Relaxed structures: HfZrCO

One point defect at a time was put into HfZrCO: C vacancy; Zr-on-Hf antisite. The perfect cell has 28 atoms. Its lattice was held, and the atoms relaxed.

A neutral C vacancy in HfZrCO (R3m), 28-atom cell, relaxed in PBEsol:
{"group": "R3", "cell": {"a": 8.576, "c": 16.032}, "sites": [["C", "9b", 0.048, 0.2385, 0.6284], ["C", "9b", 0.1431, 0.715, 0.9617], ["Hf", "3a", 0, 0, 0.219], ["Hf", "9b", 0.0478, 0.241, 0.8845], ["Hf", "9b", 0.1418, 0.7132, 0.2208], ["O", "3a", 0, 0, 0.4666], ["O", "9b", 0.0494, 0.2448, 0.1352], ["O", "9b", 0.1388, 0.7154, 0.4654], ["Zr", "3a", 0, 0, 0.7091], ["Zr", "9b", 0.0479, 0.2388, 0.3741], ["Zr", "9b", 0.1428, 0.7146, 0.711]]}

A neutral Zr-on-Hf antisite in HfZrCO (R3m), 28-atom cell, relaxed in PBEsol:
{"group": "R3", "cell": {"a": 8.576, "c": 16.032}, "sites": [["C", "3a", 0, 0, 0.819], ["C", "9b", 0.0475, 0.238, 0.4858], ["C", "9b", 0.1416, 0.7148, 0.8196], ["Hf", "9b", 0.0474, 0.2381, 0.7446], ["Hf", "9b", 0.1424, 0.7141, 0.0779], ["O", "3a", 0, 0, 0.324], ["O", "9b", 0.0486, 0.2445, 0.9898], ["O", "9b", 0.1429, 0.7148, 0.3239], ["Zr", "3a", 0, 0, 0.0761], ["Zr", "3a", 0, 0, 0.5653], ["Zr", "9b", 0.0474, 0.2374, 0.2314], ["Zr", "9b", 0.1436, 0.7147, 0.5655]]}
